MgMn2NiB2 (P6422)

The starting structure is that of MgNi3B2 (P6422), with the Ni on one of its sites replaced by Mn.

VASP relaxed the atoms and the lattice in PBE, with PBE PAW potentials (B, Mg, Mn_pv, Ni_pv), a 520 eV cutoff, Gaussian smearing of 0.1 eV and 6×6×3 k-points along the computed cell's own vectors. The spins are collinear and spin–orbit coupling is left out, so no moment has an orbital part. An atom's moment is the part within a sphere round it, so the atoms' moments needn't add up to the cell's. In a test, such moments on V to Ni lay typically 0.2 to 0.4 μB from measured ordered moments. In a test, a search of spin orders like the one below ended with antiparallel spins for three in four known antiferromagnets, and with parallel ones for seven in eight ferromagnets.

Computing times, on virtual CPUs of a shared Intel Xeon server
Method | k-points | Work | Runs | Total CPU time
PBE (VASP) | 6×6×3 | 1 cell of 18 atoms, relaxed | 5 | 67 min
A total includes any relaxation, mostly from another method's geometry, and further runs for band edges, spin states, other properties or references, whose cells and meshes can differ.

The PBE formation energy is against the pure elements, each relaxed by the same method, and has no fitted corrections. In a test on known compounds, such values lay typically 0.05 eV per atom from measured enthalpies, and over 0.18 in one case of ten. It doesn't show whether the crystal is stable against other compounds.

Property | Method and value
Net spin moment of the 18-atom cell | PBE gives 14.46 μB
Formation energy | PBE gives −0.174 eV/atom
Volume | PBE gives 10.79 Å³ per atom

In PBE the state given has parallel spins, and no gap or one of under 0.1 eV. Its spins started with sizes of 4 μB on Mn and 1.5 μB on Ni. The crystal was first relaxed from a start with parallel spins, and two other patterns of signs were then tried at that geometry. The first state is the one given. The nearest other had antiparallel spins that don't cancel, with a net moment of 4.59 μB for this cell, and lay 48 meV per atom of Mn or Ni above it. An order that wasn't tried may lie lower. The relaxation kept the symmetry of the atoms and their starting spins. Any distortions of under 0.02 Å were then averaged out.

The crystal is hexagonal, P6422 (No. 181), with a = 4.996 Å, c = 8.986 Å. These and the sites are of the conventional cell, and the computed one has 18 atoms.

Element | Site | Position | Spin moment in PBE (μB)
B | 6i | 0.6033, 0.2066, 0 | −0.09
Mg | 3a | 0, 0, 0 | −0.02
Mn | 6f | 0, 1/2, 0.1238 | 2.26
Ni | 3d | 1/2, 0, 1/2 | 0.43